Relaxed structures: Ni3Co

In Ni3Co, a fraction x of the Ni atoms was replaced by Pt. Every composition used one cell of 8 atoms with 6 of these sites, and the atoms and the lattice relaxed.

Ni3Co (Pm-3m), spin-polarized, relaxed in HSE12:
{"group": "Pm-3m", "cell": {"a": 3.546}, "sites": [["Co", "1a", 0, 0, 0], ["Ni", "3c", 0, 0.5, 0.5]]}

Ni5PtCo2 (I4/mmm), spin-polarized, relaxed in PBEsol:
{"group": "I4/mmm", "cell": {"a": 5.007, "c": 7.092}, "sites": [["Co", "4c", 0, 0.5, 0], ["Ni", "2a", 0, 0, 0], ["Ni", "8f", 0.25, 0.25, 0.25], ["Pt", "2b", 0, 0, 0.5]]}

NiPt2Co (P4/mmm), spin-polarized, relaxed in r2SCAN:
{"group": "P4/mmm", "cell": {"a": 3.832, "c": 3.628}, "sites": [["Co", "1a", 0, 0, 0], ["Ni", "1c", 0.5, 0.5, 0], ["Pt", "2e", 0, 0.5, 0.5]]}

NiPt2Co (P4/mmm), spin-polarized, relaxed in HSE12:
{"group": "P4/mmm", "cell": {"a": 3.94, "c": 3.558}, "sites": [["Co", "1a", 0, 0, 0], ["Ni", "1c", 0.5, 0.5, 0], ["Pt", "2e", 0, 0.5, 0.5]]}

NiPt2Co (P4/mmm), spin-polarized, relaxed in HSE06:
{"group": "P4/mmm", "cell": {"a": 3.932, "c": 3.55}, "sites": [["Co", "1a", 0, 0, 0], ["Ni", "1c", 0.5, 0.5, 0], ["Pt", "2e", 0, 0.5, 0.5]]}

NiPt5Co2 (I4/mmm), spin-polarized, relaxed in PBEsol:
{"group": "I4/mmm", "cell": {"a": 5.381, "c": 7.483}, "sites": [["Co", "4c", 0, 0.5, 0], ["Ni", "2a", 0, 0, 0], ["Pt", "2b", 0, 0, 0.5], ["Pt", "8f", 0.25, 0.25, 0.25]]}

NiPt5Co2 (I4/mmm), spin-polarized, relaxed in HSE06:
{"group": "I4/mmm", "cell": {"a": 5.507, "c": 7.513}, "sites": [["Co", "4c", 0, 0.5, 0], ["Ni", "2a", 0, 0, 0], ["Pt", "2b", 0, 0, 0.5], ["Pt", "8f", 0.25, 0.25, 0.25]]}
